Relaxed structures: YSc3C2S2

In YSc3C2S2, every S atom was replaced by Se or Te. Each began in the structure of YSc3C2S2, and the atoms and the lattice relaxed within its symmetry.

YSc3C2S2 (P3m1), relaxed in PBEsol:
{"group": "P3m1", "cell": {"a": 3.477, "c": 12.06}, "sites": [["C", "1c", "2/3", "1/3", 0.4013], ["C", "1c", "2/3", "1/3", 0.887], ["S", "1a", 0, 0, 0.644], ["S", "1b", "1/3", "2/3", 0.1595], ["Sc", "1a", 0, 0, 0.3012], ["Sc", "1b", "1/3", "2/3", 0.5009], ["Sc", "1b", "1/3", "2/3", 0.7865], ["Y", "1a", 0, 0, 0.0002]]}

YSc3C2Se2 (P3m1), relaxed in r2SCAN:
{"group": "P3m1", "cell": {"a": 3.576, "c": 12.533}, "sites": [["C", "1c", "2/3", "1/3", 0.4012], ["C", "1c", "2/3", "1/3", 0.8878], ["Sc", "1a", 0, 0, 0.3053], ["Sc", "1b", "1/3", "2/3", 0.4964], ["Sc", "1b", "1/3", "2/3", 0.7912], ["Se", "1a", 0, 0, 0.6441], ["Se", "1b", "1/3", "2/3", 0.159], ["Y", "1a", 0, 0, 0.9955]]}

YSc3C2Te2 (P3m1), relaxed in r2SCAN:
{"group": "P3m1", "cell": {"a": 3.662, "c": 13.302}, "sites": [["C", "1c", "2/3", "1/3", 0.4011], ["C", "1c", "2/3", "1/3", 0.8881], ["Sc", "1a", 0, 0, 0.3128], ["Sc", "1b", "1/3", "2/3", 0.4891], ["Sc", "1b", "1/3", "2/3", 0.7989], ["Te", "1a", 0, 0, 0.644], ["Te", "1b", "1/3", "2/3", 0.1589], ["Y", "1a", 0, 0, 0.9876]]}

YSc3C2Se2 (P3m1), held on the lattice of YSc3C2S2, relaxed in PBEsol:
{"group": "P3m1", "cell": {"a": 3.477, "c": 12.06}, "sites": [["C", "1c", "2/3", "1/3", 0.4015], ["C", "1c", "2/3", "1/3", 0.8865], ["Sc", "1a", 0, 0, 0.305], ["Sc", "1b", "1/3", "2/3", 0.4976], ["Sc", "1b", "1/3", "2/3", 0.7898], ["Se", "1a", 0, 0, 0.6438], ["Se", "1b", "1/3", "2/3", 0.1597], ["Y", "1a", 0, 0, 0.9967]]}

YSc3C2Se2 (P3m1), held on the lattice of YSc3C2S2, relaxed in r2SCAN:
{"group": "P3m1", "cell": {"a": 3.516, "c": 12.175}, "sites": [["C", "1c", "2/3", "1/3", 0.4014], ["C", "1c", "2/3", "1/3", 0.8871], ["Sc", "1a", 0, 0, 0.3051], ["Sc", "1b", "1/3", "2/3", 0.4972], ["Sc", "1b", "1/3", "2/3", 0.7902], ["Se", "1a", 0, 0, 0.6439], ["Se", "1b", "1/3", "2/3", 0.1595], ["Y", "1a", 0, 0, 0.9963]]}
